Relaxed structures: OsRuB4

Films of OsRuB4 with (110) faces were cut to different thicknesses. Each has the bulk's composition, and bare surfaces. Indices refer to the conventional cell of the ordered crystal (Pmm2). The in-plane lattice was held at the bulk's, and all atoms relaxed.

The (110) surface of OsRuB4 (Pmm2), 4.9 Å film, relaxed in PBEsol:
12
Lattice="4.0417 0 0 0 5.4561 0 0 0 16.3873" pbc="T T F"
B 1.456 2.251 6.629
B 2.594 5.018 6.641
Ru 0.609 4.193 7.011
Os 3.43 1.439 7.065
B 2.597 3.413 7.292
B 1.439 0.681 7.385
B 1.439 3.805 9.002
B 2.597 1.074 9.095
Os 3.43 3.048 9.322
Ru 0.609 0.294 9.376
B 2.594 4.925 9.746
B 1.456 2.235 9.759

The (110) surface of OsRuB4 (Pmm2), 7.3 Å film, relaxed in PBEsol:
18
Lattice="4.0417 0 0 0 5.4561 0 0 0 18.8212" pbc="T T F"
B 1.465 2.255 6.603
B 2.599 4.999 6.627
Ru 0.611 4.181 7.04
Os 3.44 1.439 7.054
B 2.591 3.403 7.336
B 1.449 0.673 7.353
B 2.561 1.036 8.943
B 1.464 3.764 8.929
Ru 0.594 0.263 9.411
Os 3.422 2.991 9.411
B 1.464 2.219 9.893
B 2.561 4.946 9.878
B 2.591 2.579 11.486
B 1.449 5.309 11.469
Ru 0.611 1.801 11.781
Os 3.44 4.544 11.767
B 2.599 0.984 12.194
B 1.465 3.728 12.218

The (110) surface of OsRuB4 (Pmm2), 9.7 Å film, relaxed in PBEsol:
24
Lattice="4.0417 0 0 0 5.4561 0 0 0 21.255" pbc="T T F"
B 1.465 2.238 6.595
B 2.602 4.988 6.615
Ru 0.612 4.163 7.034
Os 3.439 1.42 7.053
B 1.446 0.652 7.346
B 2.593 3.383 7.318
B 2.571 1.021 8.939
B 1.467 3.754 8.911
Ru 0.598 0.252 9.435
Os 3.429 2.99 9.423
B 1.468 2.205 9.881
B 2.561 4.931 9.888
B 2.561 2.547 11.367
B 1.468 5.273 11.374
Ru 0.598 1.769 11.82
Os 3.429 4.488 11.832
B 2.571 1.001 12.316
B 1.467 3.724 12.344
B 1.446 1.37 13.909
B 2.593 4.096 13.937
Os 3.439 0.602 14.202
Ru 0.612 3.315 14.221
B 2.602 2.49 14.64
B 1.465 5.241 14.66

The (110) surface of OsRuB4 (Pmm2), 12.2 Å film, relaxed in PBEsol:
30
Lattice="4.0417 0 0 0 5.4561 0 0 0 23.6889" pbc="T T F"
B 1.464 2.233 6.588
B 2.601 4.98 6.608
Ru 0.613 4.157 7.033
Os 3.436 1.412 7.051
B 1.445 0.644 7.334
B 2.594 3.374 7.304
B 2.574 1.011 8.934
B 1.465 3.745 8.909
Ru 0.6 0.247 9.438
Os 3.428 2.979 9.426
B 1.466 2.191 9.875
B 2.566 4.92 9.878
B 2.568 2.529 11.361
B 1.473 5.262 11.359
Ru 0.602 1.759 11.844
Os 3.433 4.487 11.844
B 2.568 0.989 12.328
B 1.473 3.712 12.33
B 1.466 1.327 13.814
B 2.566 4.054 13.811
Os 3.428 0.538 14.262
Ru 0.6 3.271 14.251
B 2.574 2.507 14.755
B 1.465 5.229 14.78
B 2.594 0.143 16.385
B 1.445 2.874 16.355
Os 3.436 2.106 16.637
Ru 0.613 4.817 16.656
B 1.464 1.285 17.101
B 2.601 3.994 17.081
